Relaxed structures: AgCuS

Films of AgCuS with (100) faces were cut to different thicknesses. Each has the bulk's composition, and bare surfaces. The in-plane lattice was held at the bulk's, and all atoms relaxed.

AgCuS (Cmcm), relaxed in PBEsol (GPAW):
{"group": "Cmcm", "cell": {"a": 3.916, "b": 6.752, "c": 8.055}, "sites": [["Ag", "4a", 0, 0, 0], ["Cu", "4c", 0, 0.4675, 0.75], ["S", "4c", 0, 0.1966, 0.25]]}

The (100) surface of AgCuS (Cmcm), 3.9 Å film, relaxed in PBEsol (GPAW):
12
Lattice="8.057 0 0 0 6.7538 0 0 0 14.9493" pbc="T T F"
Ag 0 3.377 5.955
Ag 4.028 3.377 5.955
S 2.014 2.164 6.092
S 6.043 4.59 6.092
Cu 2.014 0.452 7.403
Cu 6.043 6.302 7.403
Cu 6.043 2.925 7.546
Cu 2.014 3.829 7.546
S 6.043 1.213 8.857
S 2.014 5.541 8.857
Ag 0 0 8.995
Ag 4.028 0 8.995

The (100) surface of AgCuS (Cmcm), 5.8 Å film, relaxed in PBEsol (GPAW):
18
Lattice="8.057 0 0 0 6.7538 0 0 0 16.8986" pbc="T T F"
S 2.014 2.243 6.207
S 6.043 4.511 6.207
Cu 2.014 0.218 6.93
Ag 0 3.377 6.897
Ag 4.028 3.377 6.897
Cu 6.043 6.536 6.93
Ag 0 0 8.449
Ag 4.028 0 8.449
S 6.043 1.408 8.449
Cu 2.014 2.322 8.449
Cu 6.043 4.432 8.449
S 2.014 5.346 8.449
Cu 2.014 0.218 9.969
Ag 0 3.377 10.001
Ag 4.028 3.377 10.001
Cu 6.043 6.536 9.969
S 2.014 2.243 10.691
S 6.043 4.511 10.691

The (100) surface of AgCuS (Cmcm), 7.8 Å film, relaxed in PBEsol (GPAW):
24
Lattice="8.057 0 0 0 6.7538 0 0 0 18.8479" pbc="T T F"
S 2.014 2.211 6.107
S 6.043 4.543 6.107
Ag 0 3.377 6.659
Ag 4.028 3.377 6.659
Cu 2.014 0.321 7.127
Cu 6.043 6.433 7.127
Cu 2.014 2.554 8.312
Cu 6.043 4.199 8.312
S 6.043 1.415 8.402
S 2.014 5.339 8.402
Ag 0 0 8.891
Ag 4.028 0 8.891
Ag 0 3.377 9.956
Ag 4.028 3.377 9.956
S 2.014 1.962 10.445
S 6.043 4.792 10.445
Cu 6.043 0.822 10.536
Cu 2.014 5.931 10.536
Cu 6.043 3.056 11.721
Cu 2.014 3.698 11.721
Ag 0 0 12.189
Ag 4.028 0 12.189
S 6.043 1.166 12.741
S 2.014 5.588 12.741
